Relaxed structures from a DFT study of interstitial W in ZrSiO4 (I41/amd)

They can include metastable forms and reference structures, such as a clean host or a free molecule. Learned potentials proposed many of the starting structures, and made any amorphous part.

A periodic cell (O168Si42WZr42, charge +5, atomic moments summing to 0.9 μB), relaxed in r2SCAN:
253
Lattice="-13.2452 0 5.988 -6.6226 -13.2452 0 3.3113 3.3113 14.9701" pbc="T T T"
O -4.559 -8.206 0.379
Si -3.309 -4.99 0.72
O -6.451 -10.311 1.076
O -6.812 -12.942 1.25
O -9.667 -12.756 1.793
O -3.302 -6.182 1.831
O -3.323 -3.782 1.81
Si -5.367 -10.289 2.233
Si -6.604 -4.935 2.234
Zr -3.417 -1.794 2.169
O -7.844 -8.245 2.616
O -1.171 -1.837 2.663
O -5.39 -1.588 2.675
W -1.234 0.218 2.675
O -5.424 -8.684 2.752
O -12.062 -11.631 3.313
O -7.824 -4.938 3.302
O -5.376 -4.93 3.298
O -8.002 -11.358 3.433
O -5.375 -11.367 3.399
Zr -9.923 -4.922 3.725
Si -6.634 -1.628 3.731
Si -6.736 -8.274 3.773
Zr -3.311 -4.951 3.775
Zr -10.113 -11.367 3.88
O -3.331 -7.08 4.137
O -3.304 -2.818 4.133
O -3.006 -0.371 4.055
O -9.959 -9.393 4.202
O -9.919 -6.998 4.152
O -9.91 -2.854 4.152
O -0.114 -0.288 4.285
O -6.55 -7.024 4.74
O -13.227 -9.526 4.813
O -13.26 -7.099 4.82
O -6.589 -2.847 4.798
O -6.645 -0.411 4.804
O -6.754 -9.457 4.872
Zr -13.233 -5.04 5.204
Zr -6.621 -4.929 5.217
Si -9.879 -1.635 5.213
Si -3.206 -1.59 5.199
Zr -13.317 -11.594 5.268
Zr -6.633 -11.473 5.297
Si -9.925 -8.165 5.269
O -17.852 -11.773 5.648
O -8.705 -4.955 5.648
O -4.518 -4.948 5.636
O -2.088 -4.948 5.644
O -11.189 -11.56 5.703
O -8.745 -11.55 5.707
O -15.39 -11.524 5.721
O -11.152 -4.962 5.658
O -4.462 -1.518 6.221
O -15.362 -8.334 6.336
O -4.543 -8.327 6.266
O -11.145 -8.227 6.323
O -8.696 -8.201 6.318
O -11.113 -1.629 6.274
O -8.678 -1.635 6.307
O -2 -1.617 6.277
Zr -13.155 -1.842 6.592
Si -16.639 -11.709 6.697
Zr -13.205 -8.306 6.723
Si -9.924 -4.969 6.722
Si -3.308 -4.95 6.724
Zr -6.57 -1.644 6.711
Si -9.952 -11.568 6.785
Zr -6.613 -8.234 6.774
O -6.618 -6.163 7.123
O -13.246 -3.819 7.12
O -6.608 -3.725 7.135
O -0.004 0.418 7.07
O -13.257 -10.373 7.168
O -6.608 -10.383 7.163
O -13.262 -6.238 7.163
O -6.646 0.442 7.158
O -17.004 -10.379 7.709
O -9.953 -10.343 7.832
O -9.935 -6.178 7.808
O -3.317 -6.178 7.779
O -9.915 -3.745 7.789
O -3.309 -3.715 7.774
O -3.32 0.448 7.825
O -9.939 0.445 7.868
Si -13.242 -11.592 8.241
Zr -3.306 -8.275 8.212
Zr -16.417 -8.167 8.231
Si -13.247 -5.021 8.229
Si -6.624 -4.947 8.208
Zr -9.853 -1.705 8.218
Zr -3.299 -1.635 8.233
Si 0.004 1.608 8.212
Zr -9.917 -8.26 8.258
O -5.4 -8.269 8.639
O -11.965 -1.816 8.579
O -7.812 -1.652 8.647
O -5.379 -1.642 8.619
O -14.435 -8.301 8.653
O -12.009 -8.297 8.655
O -7.826 -8.276 8.652
O -1.204 -1.667 8.68
O -14.492 -11.554 9.284
O -12.031 -11.601 9.314
O -14.469 -4.953 9.298
O -12.035 -4.964 9.302
O -7.844 -4.959 9.282
O -5.407 -4.96 9.275
O -1.215 1.615 9.28
O 1.221 1.602 9.281
Zr -9.921 -11.578 9.741
Si -13.207 -8.306 9.737
Si -6.61 -8.281 9.728
Zr -9.927 -4.984 9.724
Zr -3.327 -4.955 9.701
Si -13.102 -1.844 9.69
Si -6.587 -1.651 9.714
Si 0.008 -1.67 9.768
Zr -16.476 -11.689 9.861
O -16.497 -9.52 10.095
O -3.326 -7.049 10.129
O -3.313 -2.862 10.134
O -3.297 -0.427 10.144
O -9.916 -9.493 10.167
O -9.929 -7.061 10.159
O -9.931 -2.897 10.154
O -9.959 -0.481 10.165
O -13.237 -9.519 10.803
O -6.613 -9.505 10.793
O -13.246 -7.074 10.788
O -6.62 -7.063 10.798
O -6.599 -2.868 10.783
O -6.619 -0.427 10.781
O 0.011 -0.446 10.822
O -13.166 -2.85 10.895
Si -16.551 -8.316 11.204
Si -9.931 -8.277 11.239
Si -3.334 -8.269 11.19
Zr -13.232 -5.023 11.241
Zr -6.639 -4.962 11.196
Si -9.939 -1.7 11.246
Si -3.305 -1.648 11.214
Zr -6.579 1.646 11.243
Zr 0.008 1.649 11.212
O -11.164 -4.982 11.649
O -8.725 -4.967 11.639
O -4.556 -4.953 11.609
O -2.108 -4.937 11.627
O -2.071 1.676 11.649
O 2.094 1.66 11.634
O -17.773 -11.624 11.675
O -15.334 -11.635 11.675
O -4.512 1.668 11.651
O -15.339 -8.29 12.276
O -11.156 -8.275 12.304
O -8.714 -8.274 12.317
O -4.539 -8.275 12.288
O -8.723 -1.674 12.307
O -11.191 -1.622 12.282
O -4.524 -1.631 12.287
O -2.09 -1.65 12.296
Zr -13.246 -8.303 12.724
Zr -6.642 -8.271 12.701
Si -9.94 -4.97 12.719
Si -3.34 -4.939 12.664
Zr -6.615 -1.659 12.704
Zr 0.005 -1.664 12.725
Si -3.289 1.682 12.717
Si -9.931 1.633 12.761
Zr -13.217 -1.744 12.858
O -13.248 -10.383 13.141
O -13.257 -6.212 13.137
O -6.668 -6.189 13.138
O -6.644 -3.741 13.122
O -6.611 0.429 13.139
O 0.01 0.438 13.148
O -6.58 -10.35 13.162
O -13.251 -3.788 13.176
O -3.338 -6.154 13.745
O -16.555 -10.376 13.796
O -9.926 -10.355 13.801
O -9.932 -6.184 13.8
O -9.964 -3.743 13.784
O -3.36 -3.722 13.755
O -9.929 0.416 13.818
O -3.298 0.462 13.789
Zr -3.335 -8.245 14.138
Zr -9.946 -8.265 14.227
Si -13.26 -5.018 14.237
Si -6.685 -4.956 14.187
Zr -9.903 -1.665 14.242
Zr -3.307 -1.602 14.188
Si -6.632 1.645 14.213
Si 0.024 1.661 14.206
O -14.471 -8.28 14.63
O -12.032 -8.276 14.643
O -1.22 -1.668 14.639
O -7.827 -1.647 14.634
O -5.38 -1.65 14.637
O -7.829 -8.311 14.685
O -5.363 -8.152 14.665
O -12.021 -1.676 14.674
O -14.482 -4.993 15.294
O -12.044 -5 15.305
O -5.455 -4.968 15.259
O -7.874 -4.938 15.289
O -7.846 1.65 15.287
O 1.23 1.611 15.31
O -5.408 1.659 15.282
O -1.207 1.671 15.288
Zr -3.421 -4.861 15.569
Si -13.258 -8.275 15.706
Si -6.599 -8.155 15.704
Zr -9.969 -4.969 15.711
Si -6.606 -1.629 15.699
Zr -9.932 1.652 15.714
Zr -3.348 1.678 15.691
O -16.571 -9.494 16.122
O -9.967 -9.496 16.148
O -9.931 -2.885 16.138
O -3.286 -0.415 16.123
O -9.947 -7.058 16.153
O -3.268 -2.877 16.161
O -9.92 -0.442 16.153
O -13.259 -9.492 16.782
O -13.267 -7.065 16.795
O -6.704 -7.01 16.833
O -13.245 -2.892 16.813
O -6.604 -2.85 16.77
O -6.616 -0.418 16.778
Si -9.987 -8.278 17.215
Zr -13.267 -4.976 17.225
Zr -6.676 -4.887 17.196
Si -9.926 -1.668 17.213
Zr -6.622 1.666 17.196
O -8.729 -4.964 17.642
O -8.703 1.687 17.632
O -4.522 1.656 17.617
O -11.178 -5 17.651
O -15.368 -8.265 18.27
O -11.186 -8.261 18.31
O -11.143 -1.682 18.291
O -8.705 -1.684 18.285
Zr -13.278 -8.279 18.67
Si -9.954 -4.997 18.706
Si -9.931 1.67 18.68
O -6.566 2.898 19.121
O -13.336 -6.211 19.179
O -13.248 -3.762 19.157
O -9.905 0.412 19.731
O -9.951 2.86 19.795
Si -13.29 -4.974 20.23
O -12.014 -1.674 20.634

A periodic cell (O64Si16WZr16, charge +4, atomic moments summing to 1.9 μB), relaxed in r2SCAN:
97
Lattice="6.6226 -6.6226 5.988 6.6226 6.6226 5.988 -6.6226 -6.6226 5.988" pbc="T T T"
O 1.222 -1.829 2.613
O -1.24 -1.999 2.737
Si 0.106 -1.924 3.733
Zr 3.324 1.642 3.72
O 3.26 -0.461 4.146
O 3.273 -2.905 4.177
O -0.224 -0.401 4.389
O 0.107 -2.907 4.952
Si 3.276 -1.672 5.234
Zr -0.016 -5.023 5.27
O 2.061 1.578 5.649
O 4.506 1.608 5.649
O -4.581 -5.044 5.659
O -2.12 -4.958 5.659
O 2.088 -5.049 5.687
O 4.565 -4.94 5.686
O 4.502 -1.693 6.302
O 2.041 -1.604 6.3
Si -3.347 -4.978 6.726
Si 3.318 -4.928 6.715
Zr 6.608 -1.628 6.69
Si 3.287 1.545 6.7
Zr 6.648 4.818 6.673
Zr -0.006 -1.73 6.863
O 6.733 -3.743 7.007
O 6.587 2.815 7.134
O -0.031 -6.207 7.152
O -0.009 -3.773 7.22
O 6.595 0.409 7.166
O 6.4 -6.249 7.567
O -3.366 -6.188 7.814
O 3.462 -6.202 7.811
O 3.199 -3.753 7.824
O -3.348 -3.745 7.783
O 3.326 0.381 7.805
O 3.253 2.763 7.773
Zr 3.109 -8.537 8.111
Zr -3.297 -8.292 8.239
Si -0.045 -5.012 8.244
Si 6.728 -4.726 8.226
Zr 3.305 -1.641 8.213
Si 6.606 1.617 8.246
O -1.245 -8.27 8.63
O 1.177 -8.223 8.63
O 5.391 -1.706 8.63
O 7.827 -1.684 8.637
O -1.229 -1.64 8.686
O 1.204 -1.623 8.697
W 5.052 -6.637 8.971
O 5.38 -4.653 9.22
O -1.246 -5.004 9.317
O 1.177 -5.05 9.319
O 7.843 -4.822 9.346
O 5.39 1.677 9.317
O 7.826 1.658 9.312
Si -0.045 -8.261 9.705
Si 6.606 -1.645 9.702
Zr 3.304 1.613 9.736
Zr 9.916 1.638 9.714
Zr 3.11 -4.737 9.837
Si -0.019 -1.632 9.769
O 3.202 -9.519 10.124
O 3.462 -7.07 10.137
O 9.95 -2.897 10.144
O 3.327 -0.409 10.143
O 3.255 -2.792 10.176
O 9.934 -0.446 10.155
O -0.01 -9.501 10.728
O -0.031 -7.066 10.797
O 0.007 -2.898 10.797
O 6.587 -2.844 10.813
O 6.595 -0.438 10.782
O -0.039 -0.447 10.896
Zr -0.006 -11.543 11.085
Si 3.318 -8.344 11.233
Zr -0.062 -5.013 11.236
Si 9.939 -1.676 11.204
Si 3.288 -1.573 11.248
Zr 6.646 -4.848 11.273
O 4.502 -4.951 11.601
O 2.058 -4.937 11.68
O 4.566 -8.33 12.262
O 2.088 -8.224 12.26
O 8.68 -1.713 12.256
O 11.125 -1.7 12.336
O 2.062 -1.606 12.297
O 4.506 -1.635 12.3
Si 3.316 -4.975 12.733
Zr 6.56 -1.638 12.699
O 6.584 -6.204 13.039
O 6.63 -3.753 13.138
O 3.309 -6.204 13.782
O 3.327 -3.753 13.792
Zr 3.294 -8.288 14.221
Si 6.604 -5.019 14.166
O 5.394 -5.012 15.25
O 7.826 -5.028 15.239

A periodic cell (O64Si16WZr16, charge +6), relaxed in HSE06:
97
Lattice="6.6226 -6.6226 5.988 6.6226 6.6226 5.988 -6.6226 -6.6226 5.988" pbc="T T T"
O 1.227 -1.861 2.589
O -1.22 -1.787 2.646
Si 0.096 -1.861 3.694
Zr 3.372 1.543 3.849
O 3.273 -2.921 4.173
O 3.261 -0.503 4.159
O -0.171 -0.288 4.244
O 0.046 -2.837 4.921
Si 3.268 -1.713 5.239
Zr 0.014 -5.01 5.254
O -4.555 -5.154 5.624
O 2.122 -5.069 5.698
O -2.104 -4.897 5.702
O 4.588 -4.889 5.668
O 4.523 1.547 5.684
O 2.091 1.561 5.681
O 4.491 -1.728 6.304
O 2.053 -1.639 6.311
Zr 6.547 -1.62 6.578
Zr 6.681 4.755 6.625
Si -3.352 -5.072 6.691
Si 3.357 -4.904 6.703
Si 3.302 1.533 6.749
Zr 0.043 -1.754 6.866
O 6.847 -3.716 7.037
O -0.037 -6.213 7.127
O 6.566 2.769 7.137
O 0.031 -3.793 7.199
O 6.662 0.359 7.197
O 6.426 -6.333 7.319
O -3.732 -3.737 7.685
O 3.666 -6.232 7.764
O 3.336 0.365 7.84
O 3.294 2.758 7.813
O -3.299 -6.159 7.871
O 3.212 -3.804 7.868
Zr 3.149 -8.541 8.13
Zr -3.286 -8.312 8.229
Si -0.037 -5.03 8.234
Si 7.916 -3.681 8.207
Zr 3.32 -1.659 8.236
Si 6.626 1.587 8.264
O -1.224 -8.307 8.613
O 1.207 -8.218 8.624
O 5.426 -1.686 8.593
W 5.343 -6.38 8.687
O 7.843 -2.065 8.698
O -1.179 -1.69 8.672
O 1.237 -1.657 8.685
O 1.174 -5.113 9.325
O -1.249 -4.958 9.304
O 5.273 -4.755 9.341
O 5.416 1.659 9.346
O 7.844 1.66 9.333
O 7.88 -4.743 9.384
Si -0.026 -8.293 9.681
Si 6.536 -1.687 9.743
Zr 3.319 1.612 9.741
Zr 9.944 1.652 9.736
Si 0.033 -1.67 9.764
Zr 3.082 -4.772 9.9
O 3.62 -7.012 10.033
O 3.258 -9.465 10.127
O 9.997 -2.93 10.078
O 9.943 -0.488 10.126
O 3.388 -0.426 10.14
O 3.287 -2.815 10.183
O 0.009 -9.51 10.733
O 6.679 -0.448 10.744
O -0.08 -7.081 10.768
O 0.062 -2.945 10.778
O 6.504 -2.864 10.849
O -0.017 -0.489 10.866
Zr 0.018 -11.585 11.125
Si 3.377 -8.234 11.191
Zr -0.048 -5.031 11.247
Si 9.958 -1.734 11.182
Si 3.324 -1.588 11.249
Zr 6.652 -4.858 11.311
O 2.059 -4.948 11.707
O 4.507 -4.95 11.657
O 2.139 -8.121 12.247
O 4.584 -8.281 12.298
O 11.144 -1.77 12.302
O 8.712 -1.747 12.256
O 2.102 -1.612 12.303
O 4.531 -1.616 12.314
Zr 6.587 -1.653 12.714
Si 3.323 -4.944 12.756
O 6.61 -6.224 13.047
O 6.661 -3.779 13.15
O 3.307 -6.166 13.824
O 3.332 -3.746 13.823
Zr 3.454 -8.147 14.199
Si 6.628 -5.04 14.188
O 5.418 -5.044 15.271
O 7.843 -5.033 15.266

A periodic cell (O64Si16WZr16, charge +5, net moment 1 μB), relaxed in HSE06:
97
Lattice="6.6226 -6.6226 5.988 6.6226 6.6226 5.988 -6.6226 -6.6226 5.988" pbc="T T T"
O 1.246 -1.858 2.591
O -1.198 -1.86 2.667
Si 0.116 -1.869 3.705
Zr 3.369 1.549 3.857
O 3.282 -2.91 4.175
O 3.276 -0.496 4.153
O -0.126 -0.317 4.283
O 0.074 -2.859 4.927
Si 3.272 -1.701 5.238
Zr 0.015 -5.012 5.259
O -4.561 -5.15 5.622
O 2.119 -5.044 5.696
O -2.107 -4.895 5.7
O 4.574 -4.885 5.668
O 2.084 1.58 5.669
O 4.522 1.565 5.686
O 4.495 -1.707 6.302
O 2.055 -1.619 6.303
Zr 6.547 -1.622 6.578
Zr 6.689 4.752 6.622
Si -3.355 -5.072 6.686
Si 3.35 -4.9 6.726
Si 3.289 1.57 6.747
Zr 0.043 -1.747 6.848
O 6.836 -3.716 7.038
O -0.034 -6.216 7.127
O 6.583 2.762 7.129
O 6.429 -6.355 7.247
O 0.023 -3.791 7.201
O 6.664 0.355 7.196
O -3.737 -3.739 7.685
O 3.592 -6.186 7.785
O 3.215 -3.751 7.849
O 3.325 0.389 7.833
O 3.285 2.793 7.812
O -3.298 -6.159 7.865
Zr 3.199 -8.466 8.15
Zr -3.279 -8.309 8.224
Si -0.027 -5.031 8.235
Si 7.907 -3.688 8.204
Zr 3.32 -1.648 8.239
Si 6.622 1.585 8.261
O -1.215 -8.312 8.614
O 1.217 -8.232 8.624
O 5.428 -1.676 8.595
W 5.394 -6.434 8.662
O 7.841 -2.072 8.698
O -1.182 -1.696 8.665
O 1.234 -1.657 8.671
O 1.183 -5.102 9.319
O -1.246 -4.965 9.304
O 5.411 1.657 9.34
O 7.838 1.656 9.334
O 5.238 -4.778 9.437
O 7.882 -4.756 9.372
Si -0.014 -8.303 9.679
Si 6.536 -1.689 9.745
Zr 3.307 1.63 9.725
Si 0.033 -1.679 9.75
Zr 9.936 1.658 9.75
Zr 3.145 -4.794 9.872
O 3.248 -9.476 10.139
O 3.601 -7.037 10.054
O 10 -2.92 10.081
O 9.945 -0.483 10.131
O 3.388 -0.417 10.14
O 3.28 -2.812 10.179
O 0.007 -9.518 10.736
O 6.686 -0.449 10.741
O -0.069 -7.088 10.765
O 0.059 -2.947 10.771
O 6.517 -2.862 10.85
O -0.012 -0.495 10.844
Zr 0.003 -11.604 11.134
Si 3.367 -8.244 11.199
Zr -0.032 -5.033 11.234
Si 9.961 -1.726 11.191
Si 3.33 -1.589 11.242
Zr 6.601 -4.878 11.268
O 2.058 -4.958 11.693
O 4.498 -4.955 11.701
O 4.576 -8.296 12.305
O 2.132 -8.133 12.261
O 11.154 -1.759 12.302
O 8.722 -1.731 12.263
O 2.108 -1.609 12.298
O 4.537 -1.617 12.31
Zr 6.607 -1.668 12.716
Si 3.294 -4.948 12.765
O 6.599 -6.231 13.048
O 6.643 -3.783 13.142
O 3.279 -6.17 13.835
O 3.307 -3.746 13.831
Zr 3.45 -8.149 14.203
Si 6.616 -5.039 14.179
O 5.407 -5.046 15.269
O 7.829 -5.035 15.263

A periodic cell (O64Si16WZr16, charge +4, net moment 2 μB), relaxed in HSE06:
97
Lattice="6.6226 -6.6226 5.988 6.6226 6.6226 5.988 -6.6226 -6.6226 5.988" pbc="T T T"
W 1.641 0.092 1.487
O -1.238 -1.762 2.634
O 1.208 -1.496 2.645
Si -0.064 -1.642 3.745
Zr 3.438 1.681 3.79
O 3.333 -0.471 4.113
O 3.344 -2.905 4.188
O 0.052 -2.87 4.775
O -0.053 -0.403 4.785
Zr 0.027 -4.98 5.198
Si 3.304 -1.652 5.248
O -2.091 -4.861 5.512
O 2.079 1.62 5.55
O 4.466 -5.003 5.631
O 4.522 1.662 5.648
O 2.066 -4.995 5.664
O -4.59 -5.195 6.081
O 2.079 -1.658 6.303
O 4.521 -1.64 6.312
Zr 6.36 4.765 6.613
Si 3.271 -4.984 6.748
Si -3.069 -4.863 6.735
Zr -0.01 -1.677 6.735
Zr 6.609 -1.645 6.744
Si 3.26 1.637 6.681
O -0.048 -6.196 7.131
O -0.028 -3.767 7.136
O 6.446 -3.749 7.098
O 6.631 0.414 7.127
O 6.671 2.83 7.124
O 6.29 -6.204 7.218
O -3.008 -6.206 7.734
O 3.331 -6.196 7.823
O 3.312 -3.767 7.817
O 3.269 0.432 7.77
O 3.253 2.854 7.759
O -3.163 -3.75 7.856
Zr 3.266 -8.28 8.244
Si 0.012 -4.984 8.206
Si 6.353 -4.863 8.219
Zr 3.294 -1.677 8.219
Si 6.639 1.611 8.205
Zr -3.077 -8.48 8.34
O 1.243 -8.266 8.641
O 7.812 -1.707 8.633
O -1.238 -1.641 8.641
O -1.135 -8.338 8.673
O 1.205 -1.657 8.651
O 5.378 -1.692 8.663
O 7.875 -5.196 8.871
O 5.406 1.646 9.236
O -1.184 -5.003 9.322
O 1.217 -4.995 9.29
O 7.83 1.625 9.303
O 5.376 -4.861 9.442
Zr 3.364 1.649 9.586
Si -0.02 -1.652 9.706
Si 6.606 -1.692 9.725
Zr 9.883 1.589 9.745
Si 0.082 -8.303 9.75
Zr 3.257 -4.981 9.755
O 3.236 -9.546 10.145
O 3.318 -7.091 10.147
O 9.86 -2.903 10.138
O 9.885 -0.467 10.135
O 3.232 -2.871 10.178
O 3.338 -0.403 10.169
O 0.046 -9.526 10.803
O 0.022 -7.089 10.807
O -0.06 -2.906 10.765
O 6.671 -2.923 10.797
O -0.05 -0.472 10.841
O 6.588 -0.468 10.795
Zr -0.156 -11.563 11.164
Si 3.301 -8.315 11.217
Zr 0.022 -5.034 11.197
Si 9.824 -1.681 11.192
Si 3.348 -1.642 11.208
Zr 6.542 -4.974 11.356
O 2.076 -4.997 11.639
O 4.5 -4.977 11.706
O 2.094 -8.331 12.309
O 4.529 -8.314 12.279
O 4.522 -1.764 12.319
O 11.041 -1.716 12.269
O 8.663 -1.643 12.301
O 2.077 -1.496 12.308
Si 3.267 -5.012 12.737
Zr 6.64 -1.657 12.698
O 6.637 -6.19 13.172
O 6.652 -3.768 13.183
O 3.275 -6.209 13.814
O 3.234 -3.793 13.818
Zr 3.298 -8.268 14.198
Si 6.646 -4.986 14.261
O 5.384 -4.96 15.293
O 7.826 -5.003 15.392

A periodic cell (O64Si16WZr16, charge +3, net moment 3 μB), relaxed in HSE06:
97
Lattice="6.6226 -6.6226 5.988 6.6226 6.6226 5.988 -6.6226 -6.6226 5.988" pbc="T T T"
W 1.648 0.087 1.493
O -1.24 -1.756 2.652
O 1.2 -1.562 2.655
Si -0.05 -1.648 3.751
Zr 3.409 1.683 3.781
O 3.329 -0.463 4.111
O 3.339 -2.898 4.185
O 0.044 -2.869 4.798
O -0.048 -0.406 4.789
Zr 0.029 -4.973 5.209
Si 3.305 -1.645 5.242
O -2.076 -4.841 5.531
O 4.484 -4.99 5.633
O 2.086 1.627 5.576
O 2.079 -4.99 5.664
O 4.522 1.661 5.651
O -4.577 -5.092 6.003
O 2.083 -1.647 6.303
O 4.522 -1.633 6.31
Zr 6.417 4.78 6.649
Si 3.288 -4.977 6.746
Si -3.109 -4.833 6.722
Zr -0.007 -1.667 6.741
Zr 6.614 -1.641 6.736
Si 3.273 1.643 6.697
O -0.037 -6.187 7.136
O -0.014 -3.757 7.149
O 6.454 -3.727 7.101
O 6.631 0.413 7.136
O 6.658 2.821 7.128
O 6.301 -6.174 7.24
O -3.005 -6.174 7.722
O 3.333 -6.188 7.826
O 3.31 -3.758 7.813
O 3.281 0.438 7.786
O 3.264 2.859 7.776
O -3.158 -3.727 7.861
Zr 3.277 -8.278 8.246
Si 0.008 -4.977 8.216
Si 6.405 -4.833 8.24
Zr 3.301 -1.667 8.221
Si 6.636 1.61 8.216
Zr -3.12 -8.465 8.312
O 1.241 -8.259 8.644
O 7.821 -1.691 8.638
O -1.15 -8.328 8.665
O 5.387 -1.682 8.664
O -1.227 -1.634 8.653
O 1.212 -1.647 8.659
O 7.873 -5.092 8.96
O -1.188 -4.99 9.329
O 1.217 -4.99 9.298
O 5.406 1.645 9.251
O 7.835 1.629 9.306
O 5.373 -4.84 9.431
Zr 3.352 1.652 9.626
Si 0.064 -8.295 9.742
Si 6.614 -1.68 9.727
Si -0.01 -1.646 9.721
Zr 9.903 1.602 9.745
Zr 3.267 -4.973 9.754
O 9.902 -0.459 10.146
O 3.242 -9.531 10.151
O 3.322 -7.081 10.15
O 3.252 -2.869 10.164
O 9.877 -2.894 10.152
O 3.344 -0.406 10.172
O 0.041 -9.517 10.798
O 0.016 -7.081 10.804
O -0.044 -2.899 10.777
O 6.677 -2.908 10.799
O 6.597 -0.458 10.8
O -0.034 -0.463 10.851
Zr -0.113 -11.561 11.18
Si 3.305 -8.302 11.223
Zr 0.017 -5.022 11.204
Si 9.854 -1.672 11.208
Si 3.346 -1.648 11.211
Zr 6.567 -4.971 11.326
O 2.083 -4.993 11.644
O 4.513 -4.978 11.699
O 2.097 -8.313 12.312
O 4.532 -8.304 12.286
O 4.536 -1.756 12.309
O 11.069 -1.705 12.285
O 2.096 -1.562 12.307
O 8.678 -1.636 12.306
Si 3.282 -5.012 12.734
Zr 6.641 -1.655 12.705
O 6.638 -6.185 13.165
O 6.654 -3.763 13.173
O 3.288 -6.21 13.814
O 3.26 -3.802 13.822
Zr 3.305 -8.264 14.212
Si 6.646 -4.98 14.252
O 5.397 -4.962 15.298
O 7.833 -4.995 15.374

A periodic cell (O64Si16WZr16, charge +2, net moment 2 μB), relaxed in HSE06:
97
Lattice="6.6226 -6.6226 5.988 6.6226 6.6226 5.988 -6.6226 -6.6226 5.988" pbc="T T T"
W 1.648 0.09 1.493
O -1.245 -1.754 2.676
O 1.213 -1.617 2.68
Si -0.041 -1.662 3.755
Zr 3.397 1.676 3.77
O 3.324 -0.445 4.132
O 3.335 -2.892 4.186
O 0.037 -2.876 4.815
O -0.041 -0.416 4.794
Zr 0.027 -4.978 5.211
Si 3.305 -1.647 5.238
O -2.072 -4.844 5.543
O 4.484 -4.977 5.627
O 2.083 1.632 5.584
O 2.078 -4.987 5.662
O 4.516 1.659 5.651
O -4.56 -5.094 5.971
O 2.085 -1.647 6.306
O 4.521 -1.636 6.311
Si 3.289 -4.976 6.74
Si -3.111 -4.863 6.736
Zr -0.006 -1.669 6.743
Zr 6.614 -1.642 6.731
Si 3.274 1.644 6.701
Zr 6.48 4.847 6.679
O -0.027 -6.184 7.139
O 6.474 -3.734 7.102
O 6.629 0.413 7.141
O 6.648 2.823 7.127
O 6.244 -6.191 7.236
O -0.014 -3.756 7.157
O -2.948 -6.191 7.725
O 3.323 -6.184 7.823
O 3.31 -3.756 7.805
O 3.282 0.437 7.788
O 3.262 2.855 7.784
O -3.178 -3.734 7.86
Zr 3.288 -8.281 8.234
Si 0.006 -4.976 8.222
Si 6.406 -4.863 8.226
Zr 3.302 -1.668 8.219
Si 6.632 1.621 8.213
Zr -3.184 -8.398 8.283
O 1.242 -8.261 8.648
O 7.822 -1.687 8.638
O -1.156 -8.322 8.654
O 5.388 -1.682 8.662
O -1.225 -1.636 8.651
O 1.211 -1.647 8.656
O 7.855 -5.094 8.991
O -1.188 -4.977 9.335
O 1.217 -4.987 9.3
O 5.403 1.643 9.255
O 7.83 1.632 9.307
O 5.368 -4.844 9.419
Zr 3.347 1.649 9.644
Si 0.048 -8.29 9.734
Si 6.615 -1.681 9.727
Si -0.01 -1.647 9.724
Zr 9.907 1.626 9.734
Zr 3.268 -4.979 9.751
O 3.259 -2.876 10.147
O 9.907 -0.454 10.146
O 3.243 -9.534 10.155
O 3.321 -7.081 10.152
O 9.882 -2.889 10.153
O 3.337 -0.416 10.168
O 0.036 -9.512 10.797
O 0.011 -7.077 10.804
O -0.039 -2.892 10.776
O 6.676 -2.911 10.795
O 6.597 -0.459 10.798
O -0.028 -0.445 10.83
Zr -0.102 -11.569 11.191
Si 3.304 -8.304 11.223
Zr 0.012 -4.998 11.216
Si 3.337 -1.662 11.207
Si 9.87 -1.667 11.216
Zr 6.572 -4.974 11.306
O 2.088 -4.991 11.643
O 4.516 -4.979 11.695
O 2.096 -8.31 12.312
O 4.53 -8.305 12.288
O 4.54 -1.755 12.286
O 11.074 -1.699 12.296
O 2.083 -1.617 12.282
O 8.676 -1.638 12.302
Si 3.287 -5.002 12.737
Zr 6.63 -1.658 12.716
O 6.637 -6.186 13.162
O 6.656 -3.768 13.166
O 3.29 -6.21 13.809
O 3.27 -3.799 13.823
Zr 3.304 -8.265 14.219
Si 6.645 -4.979 14.249
O 5.402 -4.963 15.299
O 7.836 -4.99 15.366
